Hexagonal Ba2Mg6Ge3 from first principles

The starting structure is a calculated one from the Alexandria database (agm002287502).

The geometry is from r2SCAN (VASP, 520 eV cutoff) under symmetry constraints. Single-point runs followed with the hybrid HSE06 (VASP). Values from PBEsol (VASP) and the machine-learned potential SevenNet-l3i5 follow a separate relaxation.

Computing times, on virtual CPUs of a shared Intel Xeon server
Method | k-points | One run
r2SCAN (VASP) | 4×4×7 | 3 min on 2 CPUs
PBEsol (VASP) | 4×4×7 | 2.7 min on 1 CPU
SCAN+rVV10 (VASP) | 4×4×7 | 6.1 min on 1 CPU
LAK (VASP) | 4×4×7 | 3.1 min on 2 CPUs
HSE06 (VASP) | 4×4×8 | 15 min on 16 CPUs
SevenNet-l3i5 | n/a | under 1 s on 1 CPU
One run is the wall time to compute the 11-atom cell from scratch, at fixed geometry with those k-points, plus any analysis of its bands, orbitals and charges, which differs between methods. HSE06 (VASP) takes its exact exchange from every second k-point along each axis.

Optical values are for the mean permittivity over polarisations, from direct transitions, broadened by 0.1 eV or more, and lack excitons, local fields and phonons. They have a k-mesh of their own (6×6×10), which can leave them a few per cent off. Free electrons have Gaussian fillings of 0.2 eV here, and an assumed damping of 0.1 eV. In tests on known metals, the reflectance of orange or red light was typically 5 points off, but up to 30 in coloured ones such as copper and gold. In tests on known crystals, the index and extinction at 193 nm were typically 0.1 off, and at times 0.6. HSE06 tends to make a metal's bands too wide and its moments too large, so a GGA is often nearer to measurement. The density of states is a broadened average over interpolated bands, and can be 20% or more from the value at the Fermi level itself.

Property | Method and value
Formation energy (eV/atom) | r2SCAN gives −0.403, PBEsol gives −0.366, SevenNet-l3i5 gives −0.344
Volume per atom (Å³) | r2SCAN gives 26.24, PBEsol gives 25.63, SevenNet-l3i5 gives 27.04
Reflectance at 589 nm (%) | r2SCAN gives 49.3, PBEsol gives 55.3
Refractive index at 589 nm | r2SCAN gives 4.19, PBEsol gives 3.61
Extinction coefficient at 193 nm | r2SCAN gives 1.68, PBEsol gives 1.61
Bulk modulus (GPa) | SevenNet-l3i5 gives 36
Density of states within 0.4 eV of E_F (states/eV per atom) | r2SCAN gives 0.35, HSE06 gives 0.30, PBEsol gives 0.39

It has no band gap in r2SCAN. It has none in HSE06 either.

At 0 K, SevenNet-l3i5 finds no imaginary vibration in a supercell of 22 atoms.

The crystal is hexagonal (P-62m). Its primitive cell in extended XYZ format, in Å:
11
Lattice="8.4894 0 0 -4.2447 7.352 0 0 0 4.6241" pbc="T T T"
Mg 1.72 0 0
Mg 3.385 5.863 0
Mg -0.86 1.489 0
Mg 5.983 0 2.312
Mg 1.253 2.171 2.312
Mg -2.991 5.181 2.312
Ge 3.112 0 2.312
Ge 2.689 4.657 2.312
Ge -1.556 2.695 2.312
Ba 0 4.901 0
Ba 4.245 2.451 0